Relaxed structures: ZnB2C8N8

One point defect at a time was put into a sheet of ZnB2C8N8: C vacancy (site 1 of 2); C vacancy (site 2 of 2); C-on-N antisite (site 2 of 2). The perfect cell has 19 atoms. Its lattice was held, and the atoms relaxed.

A sheet of ZnB2C8N8, relaxed in HSE06 (VASP):
19
Lattice="7.4483 0 0 -3.7242 6.4504 0 0 0 22.7923" pbc="T T F"
N 3.724 2.15 6.416
C 3.724 2.15 7.569
B 3.724 2.15 9.134
C 2.445 1.412 9.721
C 5.003 1.412 9.721
C 3.724 3.627 9.721
N 1.538 0.888 10.196
N 5.91 0.888 10.196
N 3.724 4.674 10.196
Zn 0 0 11.396
N 0 1.776 12.596
N -2.186 5.562 12.596
N 2.186 5.562 12.596
C 0 2.823 13.071
C -1.279 5.039 13.071
C 1.279 5.039 13.071
B 0 4.3 13.658
C 0 4.3 15.223
N 0 4.3 16.377

A sheet of ZnB2C8N8, relaxed in PBEsol (GPAW):
19
Lattice="7.389 0 0 -3.6945 6.3991 0 0 0 22.7923" pbc="T T F"
N 3.695 2.133 6.407
C 3.695 2.133 7.568
B 3.695 2.133 9.134
C 2.42 1.397 9.724
C 4.969 1.397 9.724
C 3.695 3.605 9.724
N 1.509 0.871 10.207
N 5.88 0.871 10.207
N 3.695 4.656 10.207
Zn 0 0 11.396
N 0 1.743 12.585
N -2.185 5.528 12.585
N 2.185 5.528 12.585
C 0 2.795 13.068
C -1.274 5.002 13.068
C 1.274 5.002 13.068
B 0 4.266 13.658
C 0 4.266 15.224
N 0 4.266 16.385

A sheet of ZnB2C8N8, relaxed in r2SCAN (VASP):
19
Lattice="7.4299 0 0 -3.715 6.4345 0 0 0 22.7923" pbc="T T F"
N 3.715 2.145 6.419
C 3.715 2.145 7.577
B 3.715 2.145 9.143
C 2.435 1.406 9.731
C 4.995 1.406 9.731
C 3.715 3.623 9.731
N 1.524 0.88 10.204
N 5.906 0.88 10.204
N 3.715 4.675 10.204
Zn 0 0 11.396
N 0 1.759 12.588
N -2.191 5.555 12.588
N 2.191 5.555 12.588
C 0 2.812 13.062
C -1.28 5.029 13.062
C 1.28 5.029 13.062
B 0 4.29 13.65
C 0 4.29 15.215
N 0 4.29 16.373

A neutral C vacancy (site 1 of 2) in a sheet of ZnB2C8N8, 19-atom cell, spin-polarized, relaxed in HSE06 (VASP):
18
Lattice="7.4483 0 0 -3.7242 6.4504 0 0 0 22.7923" pbc="T T F"
N 3.724 2.15 7.552
B 3.724 2.15 9.076
C 2.444 1.411 9.662
C 5.004 1.411 9.662
C 3.724 3.628 9.662
N 1.53 0.884 10.121
N 5.918 0.884 10.121
N 3.724 4.683 10.121
Zn 0 0 11.328
N 0 1.777 12.526
N -2.185 5.562 12.526
N 2.185 5.562 12.526
C 0 2.823 13.003
C -1.279 5.039 13.003
C 1.279 5.039 13.003
B 0 4.3 13.59
C 0 4.3 15.155
N 0 4.3 16.308

A neutral C vacancy (site 1 of 2) in a sheet of ZnB2C8N8, 19-atom cell, spin-polarized, relaxed in PBEsol (GPAW):
18
Lattice="7.389 0 0 -3.6945 6.3991 0 0 0 22.7923" pbc="T T F"
N 3.695 2.133 7.558
B 3.695 2.133 9.084
C 2.42 1.397 9.667
C 4.969 1.397 9.667
C 3.695 3.605 9.667
N 1.499 0.866 10.127
N 5.89 0.866 10.127
N 3.695 4.668 10.127
Zn 0 0 11.326
N 0 1.743 12.514
N -2.185 5.527 12.514
N 2.185 5.527 12.514
C 0 2.795 12.998
C -1.274 5.002 12.998
C 1.274 5.002 12.998
B 0 4.266 13.588
C 0 4.266 15.154
N 0 4.266 16.315

A neutral C vacancy (site 1 of 2) in a sheet of ZnB2C8N8, 19-atom cell, spin-polarized, relaxed in r2SCAN (VASP):
18
Lattice="7.4299 0 0 -3.715 6.4345 0 0 0 22.7923" pbc="T T F"
N 3.715 2.145 7.565
B 3.715 2.145 9.093
C 2.435 1.406 9.674
C 4.995 1.406 9.674
C 3.715 3.623 9.674
N 1.514 0.874 10.125
N 5.916 0.874 10.125
N 3.715 4.687 10.125
Zn 0 0 11.327
N 0 1.76 12.518
N -2.191 5.555 12.518
N 2.191 5.555 12.518
C 0 2.812 12.992
C -1.28 5.028 12.992
C 1.28 5.028 12.992
B 0 4.29 13.581
C 0 4.29 15.146
N 0 4.29 16.305

A neutral C vacancy (site 2 of 2) in a sheet of ZnB2C8N8, 19-atom cell, spin-polarized, relaxed in HSE06 (VASP) (doubtful: two programs disagree under PBEsol):
18
Lattice="7.4483 0 0 -3.7242 6.4504 0 0 0 22.7923" pbc="T T F"
N 3.724 2.702 6.68
C 3.724 2.482 7.813
B 3.724 2.248 9.364
C 2.437 1.413 9.822
C 5.011 1.413 9.822
N 3.724 3.592 10.107
N 1.516 0.842 10.213
N 5.932 0.842 10.213
Zn 0 0.086 11.418
N -2.223 5.453 12.418
N 2.223 5.453 12.418
N 0 1.729 12.687
C -1.292 4.99 12.907
C 1.292 4.99 12.907
C 0 2.802 13.095
B 0 4.322 13.549
C 0 4.473 15.107
N 0 4.593 16.254

A neutral C vacancy (site 2 of 2) in a sheet of ZnB2C8N8, 19-atom cell, spin-polarized, relaxed in PBEsol (GPAW) (doubtful: two programs disagree under PBEsol):
18
Lattice="7.389 0 0 -3.6945 6.3991 0 0 0 22.7923" pbc="T T F"
N 3.695 2.867 6.753
C 3.695 2.58 7.88
B 3.695 2.278 9.421
C 2.414 1.427 9.848
C 4.975 1.427 9.848
N 1.492 0.827 10.215
N 5.897 0.827 10.215
N 3.695 3.61 10.181
Zn 0 0.045 11.394
N -2.218 5.365 12.362
N 2.218 5.365 12.362
N 0 1.641 12.672
C -1.285 4.902 12.867
C 1.285 4.902 12.867
C 0 2.723 13.079
B 0 4.243 13.52
C 0 4.413 15.077
N 0 4.551 16.23

A neutral C vacancy (site 2 of 2) in a sheet of ZnB2C8N8, 19-atom cell, spin-polarized, relaxed in r2SCAN (VASP) (doubtful: two programs disagree under PBEsol):
18
Lattice="7.4299 0 0 -3.715 6.4345 0 0 0 22.7923" pbc="T T F"
N 3.715 2.814 6.744
C 3.715 2.56 7.876
B 3.715 2.299 9.424
C 2.429 1.449 9.861
C 5.001 1.449 9.861
N 1.507 0.848 10.218
N 5.923 0.848 10.218
N 3.715 3.649 10.164
Zn 0 0.041 11.392
N -2.224 5.399 12.373
N 2.224 5.399 12.373
N 0 1.657 12.681
C -1.29 4.933 12.864
C 1.29 4.933 12.864
C 0 2.742 13.074
B 0 4.267 13.513
C 0 4.435 15.071
N 0 4.569 16.221

A neutral C-on-N antisite (site 2 of 2) in a sheet of ZnB2C8N8, 19-atom cell, spin-polarized, relaxed in HSE06 (VASP):
19
Lattice="7.4483 0 0 -3.7242 6.4504 0 0 0 22.7923" pbc="T T F"
N 3.724 2.274 6.364
C 3.724 2.194 7.516
B 3.724 2.13 9.084
C 3.724 3.614 9.598
C 2.445 1.403 9.673
C 5.004 1.403 9.673
N 1.542 0.919 10.194
N 5.907 0.919 10.194
C 3.724 4.744 10.164
Zn 3.724 6.427 11.415
N 0 1.766 12.59
N -2.173 5.576 12.666
N 2.173 5.576 12.666
C 0 2.806 13.081
C -1.275 5.029 13.132
C 1.275 5.029 13.132
B 0 4.27 13.701
C 0 4.229 15.265
N 0 4.195 16.418

A neutral C-on-N antisite (site 2 of 2) in a sheet of ZnB2C8N8, 19-atom cell, spin-polarized, relaxed in PBEsol (GPAW):
19
Lattice="7.389 0 0 -3.6945 6.3991 0 0 0 22.7923" pbc="T T F"
N 3.695 2.241 6.399
C 3.695 2.191 7.564
B 3.695 2.146 9.138
C 3.695 3.649 9.577
C 2.419 1.4 9.71
C 4.97 1.4 9.71
N 1.511 0.879 10.205
N 5.878 0.879 10.205
C 3.695 4.749 10.18
Zn 3.695 6.368 11.411
N 0 1.725 12.538
N -2.172 5.563 12.663
N 2.172 5.563 12.663
C 0 2.771 13.032
C -1.271 4.995 13.116
C 1.271 4.995 13.116
B 0 4.225 13.67
C 0 4.155 15.234
N 0 4.098 16.395

A neutral C-on-N antisite (site 2 of 2) in a sheet of ZnB2C8N8, 19-atom cell, spin-polarized, relaxed in r2SCAN (VASP):
19
Lattice="7.4299 0 0 -3.715 6.4345 0 0 0 22.7923" pbc="T T F"
N 3.715 2.277 6.377
C 3.715 2.198 7.535
B 3.715 2.132 9.107
C 3.715 3.626 9.587
C 2.434 1.399 9.689
C 4.996 1.399 9.689
N 1.525 0.905 10.202
N 5.904 0.905 10.202
C 3.715 4.75 10.162
Zn 3.715 6.398 11.417
N 0 1.746 12.572
N -2.178 5.577 12.666
N 2.178 5.577 12.666
C 0 2.792 13.06
C -1.275 5.019 13.123
C 1.275 5.019 13.123
B 0 4.255 13.687
C 0 4.205 15.252
N 0 4.165 16.41
